Relaxed structures: PtAu

One point defect at a time was put into PtAu: Au vacancy; Pt vacancy. The perfect cell has 32 atoms. Its lattice was held, and the atoms relaxed.

A neutral Au vacancy in PtAu (P4/mmm), 32-atom cell, relaxed in PBEsol:
{"group": "I4/mmm", "cell": {"a": 11.252, "c": 8.066}, "sites": [["Au", "2b", 0, 0, 0.5], ["Au", "4c", 0, 0.5, 0], ["Au", "8h", 0.249, 0.249, 0], ["Au", "8i", 0, 0.2419, 0], ["Au", "8j", 0, 0.2497, 0.5], ["Pt", "16k", 0.1255, 0.3745, 0.25], ["Pt", "16m", 0.1226, 0.1226, 0.2479]]}

A neutral Pt vacancy in PtAu (P4/mmm), 32-atom cell, relaxed in PBEsol:
{"group": "I4/mmm", "cell": {"a": 11.252, "c": 8.066}, "sites": [["Au", "16k", 0.1259, 0.3741, 0.25], ["Au", "16m", 0.1226, 0.1226, 0.257], ["Pt", "2a", 0, 0, 0], ["Pt", "4c", 0, 0.5, 0], ["Pt", "8h", 0.2497, 0.2497, 0.5], ["Pt", "8i", 0, 0.2479, 0], ["Pt", "8j", 0, 0.2516, 0.5]]}
